Tetragonal ZnSiAsP from first principles

ZnSiAsP was derived from ZnSiP2 (I-42d) by making a 2 + 2 superlattice of P and As (001) planes.

Structure relaxed by HSE06 in the program VASP. Also run on that structure: GLLB-SC (GPAW). Relaxed separately: r2SCAN (VASP) and the machine-learned potential PET-OMAD-S+D3(BJ).

Computing times, on virtual CPUs of a shared Intel Xeon server
Method | k-points | One run
HSE06 (VASP) | 4×4×2 | not given
r2SCAN (VASP) | 5×5×2 | not given
GLLB-SC (GPAW) | 5×5×2 | 2.1 min on 4 CPUs
HLE17 (VASP) | 5×5×2 | not given
DD-r2SCANH (VASP) | 3×3×1 | not given
PET-OMAD-S+D3(BJ) | n/a | under 1 s on 1 CPU
One run is the wall time to compute the 16-atom cell from scratch, at fixed geometry with those k-points, plus any analysis of its bands, orbitals and charges, which differs between methods. One run of DD-r2SCANH (VASP) leaves out the run for its permittivity. Semilocal runs correct the energies, forces and stresses of HSE06 (VASP) for a coarse k-mesh, and a single run's time leaves them out.

The formation energy's elemental references include orthorhombic P. The HSE06 k-mesh is coarse, which can put its gap about 0.05 eV off.

The crystal is tetragonal (P-4). Its primitive cell in fractional coordinates:
a, b, c = 5.51, 5.51, 10.685 Å; α, β, γ = 90°, 90°, 90°
Si 0.5 0 0.2414
Si 0 0.5 0.7586
Si 0.5 0.5 0
Si 0 0 0.5
As 0.2486 0.237 0.3699
As 0.237 0.7514 0.6301
As 0.7514 0.763 0.3699
As 0.763 0.2486 0.6301
P 0.7511 0.727 0.8801
P 0.727 0.2489 0.1199
P 0.2489 0.273 0.8801
P 0.273 0.7511 0.1199
Zn 0 0.5 0.2369
Zn 0.5 0 0.7631
Zn 0 0 0
Zn 0.5 0.5 0.5

Band gap (eV): HSE06 gives 1.90, r2SCAN gives 1.48, GLLB-SC gives 2.11
Formation energy (eV/atom): HSE06 gives −0.327, r2SCAN gives −0.334, PET-OMAD-S+D3(BJ) gives −0.197
Volume per atom (Å³): HSE06 gives 20.27, r2SCAN gives 20.12, PET-OMAD-S+D3(BJ) gives 19.41
Bulk modulus (GPa): PET-OMAD-S+D3(BJ) gives 86
Harmonic-mean electron mass (m_e): HSE06 gives 0.380, r2SCAN gives 0.408
Harmonic-mean hole mass (m_e): HSE06 gives 0.29, r2SCAN gives 0.27

In HSE06 the gap is direct in this ordered cell; the valence edge is mainly As p and P p.

At 0 K, PET-OMAD-S+D3(BJ) finds no imaginary vibration in a supercell of 64 atoms.